PbSiSb2 (R3m)

This crystal was modelled from PbSnAs2 (R3m; itself made from AlP by substitution) by replacing Sn by Si, then replacing As by Sb.

Method
We optimised the atoms and lattice with plane-wave PBE+D3(BJ) in VASP, keeping the symmetry.

Computing times, on virtual CPUs of a shared server
Method | k-points | One run
PBE+D3(BJ) (VASP) | 11×11×11 | 3.2 min on 4 CPUs
One run is the wall time to compute the 4-atom cell from scratch, at fixed geometry with those k-points, plus any analysis of its bands, orbitals and charges, which differs between methods.

A machine-learned potential finds that this structure, once disturbed, distorts and gains at least 73 meV per atom. The density of states is a broadened average over interpolated bands, and can be 20% or more from the value at the Fermi level itself. The Fermi velocity is from interpolated bands, which at times puts it 10 to 20% too low.

Properties
Property | PBE+D3(BJ)
Formation energy (eV/atom) | 0.299
Volume per atom (Å³) | 34.79
Density of states at E_F (states/eV per atom) | 0.28
Mean Fermi velocity (10⁵ m/s) | 5.7

It has no band gap in PBE+D3(BJ), and the states at the Fermi level are mainly Sb p and Pb p. With 15×15×15 k-points in place of 11×11×11, PBE+D3(BJ) gives a mean Fermi velocity of 5.2 × 10⁵ m/s.

Stability
In PBE+D3(BJ) it is unstable against its elements.

Structure
The crystal is trigonal (R3m). Its primitive cell in JSON:
{"lattice_angstrom": [[2.0769, 1.1991, 9.3139], [-2.0769, 1.1991, 9.3139], [0.0, -2.3982, 9.3139]], "species": ["Sb", "Sb", "Si", "Pb"], "fractional": [[0.6368, 0.6368, 0.6368], [0.1035, 0.1035, 0.1035], [0.0119, 0.0119, 0.0119], [0.4978, 0.4978, 0.4978]]}